Crystal record: Be9MgGa2 (P-62m)

Be9MgGa2 was built from Be3Al (P-6m2; itself made from Be by substitution) by replacing Al by Mg, then replacing 66.7% of the Mg by Ga in an ordered pattern.

How was it computed?
PBEsol: plane-wave DFT, gave the structure
PET-OMAD-S: machine-learned potential, relaxed for itself

Computing times, on virtual CPUs of a shared Intel Xeon (Granite Rapids) server
Method | k-points | One run
PBEsol | 8×8×4 | 34 s on 1 CPU
PET-OMAD-S | n/a | under 1 s on 1 CPU
One run is the wall time to compute the 12-atom cell from scratch, at fixed geometry with those k-points, plus any analysis of its bands, orbitals and charges, which differs between methods.

A machine-learned potential finds that this structure, once disturbed, distorts and gains at least 226 meV per atom. The density of states is a broadened average over interpolated bands, and can be 20% or more from the value at the Fermi level itself. PBEsol: This metal's shear constants change too much with the k-mesh or smearing to give.

Where are the atoms?
The crystal is hexagonal (P-62m). Its primitive cell in extended XYZ format, in Å:
12
Lattice="0 4.2151 0 -3.6504 -2.1076 0 0 0 8.6321" pbc="T T T"
Be 0 0 0
Be -2.434 0 0
Be -1.217 2.108 0
Be -0.001 1.405 6.875
Be -2.433 1.405 6.875
Be -1.217 3.512 6.875
Be -0.001 1.405 1.757
Be -2.433 1.405 1.757
Be -1.217 3.512 1.757
Ga 0 0 4.316
Ga -2.434 0 4.316
Mg -1.217 2.108 4.316

What does the calculation predict?
Method | Formation energy (eV/atom) | Volume per atom (Å³) | Bulk modulus (GPa) | Density of states within 0.4 eV of E_F (states/eV per atom)
PBEsol | 0.329 | 11.07 | 85 | 0.18
PET-OMAD-S | 0.317 | 10.99 | 85 | n/a

It has no band gap in PBEsol.

What is known of its stability?
At 0 K, PBEsol finds it unstable, with imaginary vibration at the zone centre (down to 202i cm⁻¹). In PBEsol it is unstable against its elements.